Relaxed structures: Zr6NO

In Zr6NO, one N atom in 4 was replaced by S, As or Se. All runs used one cell of 32 atoms, in which the atoms and the lattice relaxed.

Zr6NO (R-3), relaxed in r2SCAN+SOC:
{"group": "R-3", "cell": {"a": 5.657, "c": 15.695}, "sites": [["N", "3b", 0, 0, 0.5], ["O", "3a", 0, 0, 0], ["Zr", "18f", 0.0033, 0.3472, 0.2495]]}

Zr6NO (R-3), relaxed in HSEsol:
{"group": "R-3", "cell": {"a": 5.593, "c": 15.58}, "sites": [["N", "3b", 0, 0, 0.5], ["O", "3a", 0, 0, 0], ["Zr", "18f", 0.003, 0.6556, 0.2495]]}

S substituting for N in Zr6NO (R-3), 1 in 4, relaxed in r2SCAN:
{"group": "R-3", "cell": {"a": 11.375, "c": 15.9}, "sites": [["N", "9d", 0, 0.5, 0.5], ["O", "3a", 0, 0, 0], ["O", "9e", 0, 0.5, 0], ["S", "3b", 0, 0, 0.5], ["Zr", "18f", 0.0017, 0.6737, 0.2472], ["Zr", "18f", 0.0021, 0.1752, 0.5918], ["Zr", "18f", 0.0028, 0.8284, 0.7508], ["Zr", "18f", 0.0119, 0.1711, 0.9178]]}

S substituting for N in Zr6NO (R-3), 1 in 4, relaxed in PBEsol:
{"group": "R-3", "cell": {"a": 11.248, "c": 15.741}, "sites": [["N", "9d", 0, 0.5, 0.5], ["O", "3a", 0, 0, 0], ["O", "9e", 0, 0.5, 0], ["S", "3b", 0, 0, 0.5], ["Zr", "18f", 0.0022, 0.6736, 0.247], ["Zr", "18f", 0.0027, 0.8291, 0.751], ["Zr", "18f", 0.0029, 0.1762, 0.5915], ["Zr", "18f", 0.0115, 0.171, 0.9178]]}

S substituting for N in Zr6NO (R-3), 1 in 4, relaxed in r2SCAN+SOC:
{"group": "R-3", "cell": {"a": 11.374, "c": 15.9}, "sites": [["N", "9d", 0, 0.5, 0.5], ["O", "3a", 0, 0, 0], ["O", "9e", 0, 0.5, 0], ["S", "3b", 0, 0, 0.5], ["Zr", "18f", 0.0016, 0.6737, 0.2472], ["Zr", "18f", 0.002, 0.1751, 0.5918], ["Zr", "18f", 0.0027, 0.8284, 0.7508], ["Zr", "18f", 0.0119, 0.1711, 0.9178]]}

S substituting for N in Zr6NO (R-3), 1 in 4, relaxed in HSE06:
{"group": "R-3", "cell": {"a": 11.331, "c": 15.873}, "sites": [["N", "9d", 0, 0.5, 0.5], ["O", "3a", 0, 0, 0], ["O", "9e", 0, 0.5, 0], ["S", "3b", 0, 0, 0.5], ["Zr", "18f", 0.001, 0.1737, 0.592], ["Zr", "18f", 0.0014, 0.6739, 0.2473], ["Zr", "18f", 0.0028, 0.828, 0.7505], ["Zr", "18f", 0.0123, 0.1711, 0.9179]]}

S substituting for N in Zr6NO (R-3), 1 in 4, relaxed in HSEsol:
{"group": "R-3", "cell": {"a": 11.248, "c": 15.763}, "sites": [["N", "9d", 0, 0.5, 0.5], ["O", "3a", 0, 0, 0], ["O", "9e", 0, 0.5, 0], ["S", "3b", 0, 0, 0.5], ["Zr", "18f", 0.0014, 0.1743, 0.592], ["Zr", "18f", 0.0019, 0.674, 0.2473], ["Zr", "18f", 0.0026, 0.828, 0.7505], ["Zr", "18f", 0.0123, 0.1711, 0.918]]}

As substituting for N in Zr6NO (R-3), 1 in 4, relaxed in r2SCAN:
{"group": "R-3", "cell": {"a": 11.39, "c": 16.025}, "sites": [["As", "3b", 0, 0, 0.5], ["N", "9d", 0, 0.5, 0.5], ["O", "3a", 0, 0, 0], ["O", "9e", 0, 0.5, 0], ["Zr", "18f", 0.0029, 0.8287, 0.7512], ["Zr", "18f", 0.0038, 0.6618, 0.9115], ["Zr", "18f", 0.0072, 0.1832, 0.5969], ["Zr", "18f", 0.0153, 0.1732, 0.9188]]}

As substituting for N in Zr6NO (R-3), 1 in 4, relaxed in PBEsol:
{"group": "R-3", "cell": {"a": 11.263, "c": 15.865}, "sites": [["As", "3b", 0, 0, 0.5], ["N", "9d", 0, 0.5, 0.5], ["O", "3a", 0, 0, 0], ["O", "9e", 0, 0.5, 0], ["Zr", "18f", 0.0029, 0.8296, 0.7514], ["Zr", "18f", 0.0032, 0.661, 0.911], ["Zr", "18f", 0.0083, 0.1848, 0.5966], ["Zr", "18f", 0.0151, 0.173, 0.9188]]}

As substituting for N in Zr6NO (R-3), 1 in 4, relaxed in r2SCAN+SOC:
{"group": "R-3", "cell": {"a": 11.389, "c": 16.026}, "sites": [["As", "3b", 0, 0, 0.5], ["N", "9d", 0, 0.5, 0.5], ["O", "3a", 0, 0, 0], ["O", "9e", 0, 0.5, 0], ["Zr", "18f", 0.0028, 0.8286, 0.7513], ["Zr", "18f", 0.0038, 0.6619, 0.9115], ["Zr", "18f", 0.0072, 0.1831, 0.5969], ["Zr", "18f", 0.0154, 0.1732, 0.9189]]}

As substituting for N in Zr6NO (R-3), 1 in 4, relaxed in HSE06:
{"group": "R-3", "cell": {"a": 11.351, "c": 15.995}, "sites": [["As", "3b", 0, 0, 0.5], ["N", "9d", 0, 0.5, 0.5], ["O", "3a", 0, 0, 0], ["O", "9e", 0, 0.5, 0], ["Zr", "18f", 0.0029, 0.8279, 0.751], ["Zr", "18f", 0.004, 0.6619, 0.9118], ["Zr", "18f", 0.0061, 0.1816, 0.5974], ["Zr", "18f", 0.0159, 0.1734, 0.919]]}

As substituting for N in Zr6NO (R-3), 1 in 4, relaxed in HSEsol:
{"group": "R-3", "cell": {"a": 11.266, "c": 15.884}, "sites": [["As", "3b", 0, 0, 0.5], ["N", "9d", 0, 0.5, 0.5], ["O", "3a", 0, 0, 0], ["O", "9e", 0, 0.5, 0], ["Zr", "18f", 0.0027, 0.828, 0.751], ["Zr", "18f", 0.0036, 0.6613, 0.9117], ["Zr", "18f", 0.0066, 0.1823, 0.5973], ["Zr", "18f", 0.0159, 0.1732, 0.9191]]}

Se substituting for N in Zr6NO (R-3), 1 in 4, relaxed in r2SCAN:
{"group": "R-3", "cell": {"a": 11.399, "c": 15.991}, "sites": [["N", "9d", 0, 0.5, 0.5], ["O", "3a", 0, 0, 0], ["O", "9e", 0, 0.5, 0], ["Se", "3b", 0, 0, 0.5], ["Zr", "18f", 0.0033, 0.8289, 0.7507], ["Zr", "18f", 0.0037, 0.6747, 0.2455], ["Zr", "18f", 0.0056, 0.1818, 0.5958], ["Zr", "18f", 0.0144, 0.1726, 0.9186]]}

Se substituting for N in Zr6NO (R-3), 1 in 4, relaxed in PBEsol:
{"group": "R-3", "cell": {"a": 11.27, "c": 15.838}, "sites": [["N", "9d", 0, 0.5, 0.5], ["O", "3a", 0, 0, 0], ["O", "9e", 0, 0.5, 0], ["Se", "3b", 0, 0, 0.5], ["Zr", "18f", 0.0033, 0.8297, 0.7508], ["Zr", "18f", 0.0037, 0.6623, 0.9118], ["Zr", "18f", 0.0066, 0.1833, 0.5956], ["Zr", "18f", 0.0141, 0.1725, 0.9185]]}

Se substituting for N in Zr6NO (R-3), 1 in 4, relaxed in r2SCAN+SOC:
{"group": "R-3", "cell": {"a": 11.398, "c": 15.992}, "sites": [["N", "9d", 0, 0.5, 0.5], ["O", "3a", 0, 0, 0], ["O", "9e", 0, 0.5, 0], ["Se", "3b", 0, 0, 0.5], ["Zr", "18f", 0.0032, 0.8288, 0.7507], ["Zr", "18f", 0.0036, 0.6746, 0.2455], ["Zr", "18f", 0.0055, 0.1817, 0.5958], ["Zr", "18f", 0.0144, 0.1726, 0.9186]]}

Se substituting for N in Zr6NO (R-3), 1 in 4, relaxed in HSE06:
{"group": "R-3", "cell": {"a": 11.359, "c": 15.958}, "sites": [["N", "9d", 0, 0.5, 0.5], ["O", "3a", 0, 0, 0], ["O", "9e", 0, 0.5, 0], ["Se", "3b", 0, 0, 0.5], ["Zr", "18f", 0.0033, 0.8282, 0.7504], ["Zr", "18f", 0.0034, 0.6747, 0.2457], ["Zr", "18f", 0.0042, 0.1801, 0.5961], ["Zr", "18f", 0.0148, 0.1726, 0.9187]]}

Se substituting for N in Zr6NO (R-3), 1 in 4, relaxed in HSEsol:
{"group": "R-3", "cell": {"a": 11.275, "c": 15.846}, "sites": [["N", "9d", 0, 0.5, 0.5], ["O", "3a", 0, 0, 0], ["O", "9e", 0, 0.5, 0], ["Se", "3b", 0, 0, 0.5], ["Zr", "18f", 0.0031, 0.8283, 0.7504], ["Zr", "18f", 0.004, 0.675, 0.2456], ["Zr", "18f", 0.0047, 0.1806, 0.596], ["Zr", "18f", 0.0148, 0.1725, 0.9188]]}
